Relaxed structures: Mg3MnTe4

Biaxial strain was applied to Mg3MnTe4 in the (001) plane. Positive strain is tensile. The atoms and the rest of the lattice relaxed, so that the only stress is the imposed one.

Mg3MnTe4 (P-4m2), +0.75% biaxial strain in the (001) plane, spin-polarized, relaxed in PBE (VASP):
{"group": "P-4m2", "cell": {"a": 4.595, "c": 12.772}, "sites": [["Mg", "1c", 0.5, 0.5, 0.5], ["Mg", "2e", 0, 0, 0.2449], ["Mn", "1b", 0.5, 0.5, 0], ["Te", "2g", 0, 0.5, 0.3724], ["Te", "2g", 0, 0.5, 0.8835]]}

Mg3MnTe4 (P-4m2), +1.5% biaxial strain in the (001) plane, spin-polarized, relaxed in PBE (VASP):
{"group": "P-4m2", "cell": {"a": 4.63, "c": 12.64}, "sites": [["Mg", "1c", 0.5, 0.5, 0.5], ["Mg", "2e", 0, 0, 0.2448], ["Mn", "1b", 0.5, 0.5, 0], ["Te", "2g", 0, 0.5, 0.3724], ["Te", "2g", 0, 0.5, 0.8836]]}

Mg3MnTe4 (P-4m2), +2.25% biaxial strain in the (001) plane, spin-polarized, relaxed in PBE (VASP):
{"group": "P-4m2", "cell": {"a": 4.664, "c": 12.504}, "sites": [["Mg", "1c", 0.5, 0.5, 0.5], ["Mg", "2e", 0, 0, 0.2446], ["Mn", "1b", 0.5, 0.5, 0], ["Te", "2g", 0, 0.5, 0.3723], ["Te", "2g", 0, 0.5, 0.8839]]}

Mg3MnTe4 (P-4m2), +2.25% biaxial strain in the (001) plane, other dimensions held, spin-polarized, relaxed in PBE (VASP):
{"group": "P-4m2", "cell": {"a": 4.664, "c": 12.901}, "sites": [["Mg", "1c", 0.5, 0.5, 0.5], ["Mg", "2e", 0, 0, 0.2449], ["Mn", "1b", 0.5, 0.5, 0], ["Te", "2g", 0, 0.5, 0.3724], ["Te", "2g", 0, 0.5, 0.8834]]}
